Hexagonal Fe3Pd from first principles

This crystal was derived from Co3Pd (P-6m2; itself made from Co by substitution) by replacing Co by Fe.

Structure relaxed by PBE in the program VASP. Also run on that structure: r2SCAN (GPAW).

Computing times, on virtual CPUs of a shared server
Method | k-points | One run
PBE (VASP) | 16×16×5 | not given
r2SCAN (GPAW) | 16×16×5 | 12 min on 4 CPUs
One run is the wall time to compute the 4-atom cell from scratch, at fixed geometry with those k-points, plus any analysis of its bands, orbitals and charges, which differs between methods.

A machine-learned potential finds that this structure, once disturbed, distorts and gains at least 36 meV per atom. The plasma energy is the unscreened one, from the bands' slopes on the Fermi surface, which was sampled on a fine grid of its own, and not on the k-mesh. It is not the plasmon's energy, which is shifted by transitions between bands. Among metals that have been measured, Drude fits to optical data mostly come within 10% of such values for simple and noble metals. They are up to about 40% lower for transition metals and their compounds, and lower still for strongly correlated ones. The mean over directions is a root mean square. Bulk Fe3Pd was computed with parallel spins. At its relaxed geometry under PBE, the lower of two antiparallel starts ends within 15 meV per magnetic atom, so the true order is left open.

The crystal is hexagonal (P-6m2). Its primitive cell in JSON:
{"lattice_angstrom": [[2.6414, 0.0, 0.0], [-1.3207, 2.2875, 0.0], [0.0, 0.0, 8.627]], "species": ["Fe", "Fe", "Fe", "Pd"], "fractional": [[0.3333, 0.6667, 0.7566], [0.6667, 0.3333, 0.0], [0.3333, 0.6667, 0.2434], [0.6667, 0.3333, 0.5]]}

Property | PBE | r2SCAN
Formation energy (eV/atom) | 0.139 | n/a
Spin moment per atom (μB) | 2.11 | 2.24
Volume per atom (Å³) | 13.03 | n/a
Drude plasma energy (mean over directions), in eV | 5.43 | n/a

It has no band gap in PBE, and the states at the Fermi level are mainly Fe d.

In PBE it is unstable against its elements.